Relaxed structures: CaCu2P2

In CaCu2P2, one P atom in 18 was replaced by Cl or As. All runs used one cell of 45 atoms, in which the atoms and the lattice relaxed.

CaCu2P2 (I4/mmm), relaxed in HSE06:
{"group": "I4/mmm", "cell": {"a": 4.039, "c": 9.684}, "sites": [["Ca", "2a", 0, 0, 0], ["Cu", "4d", 0, 0.5, 0.25], ["P", "4e", 0, 0, 0.3831]]}

Cl substituting for P in CaCu2P2 (I4/mmm), 1 in 18, relaxed in r2SCAN:
{"group": "I4mm", "cell": {"a": 11.863, "c": 10.233}, "sites": [["Ca", "2a", 0, 0, 0.6699], ["Ca", "8c", 0.1606, 0.1606, 0.1588], ["Ca", "8d", 0, 0.3445, 0.6711], ["Cl", "2a", 0, 0, 0.3316], ["Cu", "4b", 0, 0.5, 0.4153], ["Cu", "8d", 0, 0.169, 0.9024], ["Cu", "8d", 0, 0.1945, 0.4515], ["Cu", "16e", 0.1678, 0.331, 0.9118], ["P", "2a", 0, 0, 0.0214], ["P", "8c", 0.1695, 0.1695, 0.7767], ["P", "8c", 0.1709, 0.1709, 0.5543], ["P", "8d", 0, 0.3286, 0.2876], ["P", "8d", 0, 0.331, 0.0356]]}

Cl substituting for P in CaCu2P2 (I4/mmm), 1 in 18, relaxed in PBEsol:
{"group": "I4mm", "cell": {"a": 11.773, "c": 10.068}, "sites": [["Ca", "2a", 0, 0, 0.6692], ["Ca", "8c", 0.1617, 0.1617, 0.1598], ["Ca", "8d", 0, 0.3419, 0.6702], ["Cl", "2a", 0, 0, 0.332], ["Cu", "4b", 0, 0.5, 0.415], ["Cu", "8d", 0, 0.1687, 0.9043], ["Cu", "8d", 0, 0.1922, 0.4468], ["Cu", "16e", 0.1668, 0.3316, 0.9123], ["P", "2a", 0, 0, 0.0258], ["P", "8c", 0.1691, 0.1691, 0.7784], ["P", "8c", 0.1711, 0.1711, 0.5525], ["P", "8d", 0, 0.3301, 0.2844], ["P", "8d", 0, 0.3315, 0.0396]]}

Cl substituting for P in CaCu2P2 (I4/mmm), 1 in 18, relaxed in HSE06:
{"group": "I4mm", "cell": {"a": 12.101, "c": 9.911}, "sites": [["Ca", "2a", 0, 0, 0.6608], ["Ca", "8c", 0.1626, 0.1626, 0.158], ["Ca", "8d", 0, 0.3389, 0.6723], ["Cl", "2a", 0, 0, 0.3484], ["Cu", "4b", 0, 0.5, 0.4204], ["Cu", "8d", 0, 0.1625, 0.9034], ["Cu", "8d", 0, 0.1929, 0.4416], ["Cu", "16e", 0.1663, 0.3325, 0.9127], ["P", "2a", 0, 0, 0.0392], ["P", "8c", 0.1688, 0.1688, 0.7788], ["P", "8c", 0.1701, 0.1701, 0.5511], ["P", "8d", 0, 0.331, 0.0447], ["P", "8d", 0, 0.3325, 0.2773]]}

As substituting for P in CaCu2P2 (I4/mmm), 1 in 18, relaxed in r2SCAN:
{"group": "I4mm", "cell": {"a": 11.981, "c": 9.844}, "sites": [["As", "2a", 0, 0, 0.3018], ["Ca", "2a", 0, 0, 0.6646], ["Ca", "8c", 0.1616, 0.1616, 0.1654], ["Ca", "8d", 0, 0.3373, 0.6682], ["Cu", "4b", 0, 0.5, 0.4183], ["Cu", "8d", 0, 0.169, 0.9053], ["Cu", "8d", 0, 0.1762, 0.4303], ["Cu", "16e", 0.1667, 0.333, 0.4167], ["P", "2a", 0, 0, 0.0243], ["P", "8c", 0.1689, 0.1689, 0.5511], ["P", "8c", 0.1693, 0.1693, 0.7818], ["P", "8d", 0, 0.3318, 0.0468], ["P", "8d", 0, 0.3338, 0.286]]}

As substituting for P in CaCu2P2 (I4/mmm), 1 in 18, relaxed in PBEsol:
{"group": "I4mm", "cell": {"a": 11.865, "c": 9.774}, "sites": [["As", "2a", 0, 0, 0.9624], ["Ca", "2a", 0, 0, 0.3316], ["Ca", "8c", 0.1636, 0.1636, 0.8322], ["Ca", "8d", 0, 0.3369, 0.3347], ["Cu", "4b", 0, 0.5, 0.0849], ["Cu", "8d", 0, 0.1687, 0.5741], ["Cu", "8d", 0, 0.1753, 0.095], ["Cu", "16e", 0.1667, 0.3332, 0.0833], ["P", "2a", 0, 0, 0.6962], ["P", "8c", 0.1685, 0.1685, 0.2169], ["P", "8c", 0.1688, 0.1688, 0.4493], ["P", "8d", 0, 0.3319, 0.7132], ["P", "8d", 0, 0.3339, 0.953]]}

As substituting for P in CaCu2P2 (I4/mmm), 1 in 18, relaxed in HSE06:
{"group": "I4mm", "cell": {"a": 12.14, "c": 9.729}, "sites": [["As", "2a", 0, 0, 0.046], ["Ca", "2a", 0, 0, 0.6682], ["Ca", "8c", 0.1664, 0.1664, 0.1676], ["Ca", "8d", 0, 0.3349, 0.6652], ["Cu", "4b", 0, 0.5, 0.4157], ["Cu", "8d", 0, 0.1676, 0.42], ["Cu", "8d", 0, 0.1745, 0.9104], ["Cu", "16e", 0.1664, 0.3333, 0.9169], ["P", "2a", 0, 0, 0.2928], ["P", "8c", 0.1672, 0.1672, 0.783], ["P", "8c", 0.1674, 0.1674, 0.5506], ["P", "8d", 0, 0.3331, 0.284], ["P", "8d", 0, 0.3349, 0.0507]]}
